Relaxed structures: LiNiO2

The crystal structure of LiNiO2 was changed from R-3m to Imma or C2/m. The composition was held, and the atoms and the lattice relaxed within each structure's symmetry.

LiNiO2 (C2/m), spin-polarized, relaxed in PBE (VASP):
{"group": "C2/m", "cell": {"a": 5.204, "b": 2.806, "c": 5.12, "beta": 112.5}, "sites": [["Li", "2d", 0, 0.5, 0.5], ["Ni", "2a", 0, 0, 0], ["O", "4i", 0.2262, 0.5, 0.2248]]}
